Relaxed structures: RhNiCu

Biaxial strain was applied to RhNiCu in the (001) plane. Positive strain is tensile. The atoms and the rest of the lattice relaxed, so that the only stress is the imposed one.

RhNiCu (I4mm), -1% biaxial strain in the (001) plane, spin-polarized, relaxed in PBE (Quantum ESPRESSO) (doubtful):
{"group": "I4mm", "cell": {"a": 2.623, "c": 10.842}, "sites": [["Cu", "2a", 0, 0, 0.0056], ["Ni", "2a", 0, 0, 0.6656], ["Rh", "2a", 0, 0, 0.3288]]}

RhNiCu (I4mm), +1% biaxial strain in the (001) plane, spin-polarized, relaxed in PBE (Quantum ESPRESSO) (doubtful):
{"group": "I4mm", "cell": {"a": 2.676, "c": 10.504}, "sites": [["Cu", "2a", 0, 0, 0.0059], ["Ni", "2a", 0, 0, 0.6653], ["Rh", "2a", 0, 0, 0.3288]]}

RhNiCu (I4mm), +2% biaxial strain in the (001) plane, spin-polarized, relaxed in PBE (Quantum ESPRESSO) (doubtful):
{"group": "I4mm", "cell": {"a": 2.702, "c": 10.343}, "sites": [["Cu", "2a", 0, 0, 0.0061], ["Ni", "2a", 0, 0, 0.665], ["Rh", "2a", 0, 0, 0.3288]]}

RhNiCu (I4mm), +2% biaxial strain in the (001) plane, other dimensions held, spin-polarized, relaxed in PBE (Quantum ESPRESSO) (doubtful):
{"group": "I4mm", "cell": {"a": 2.702, "c": 10.677}, "sites": [["Cu", "2a", 0, 0, 0.0055], ["Ni", "2a", 0, 0, 0.6663], ["Rh", "2a", 0, 0, 0.3282]]}
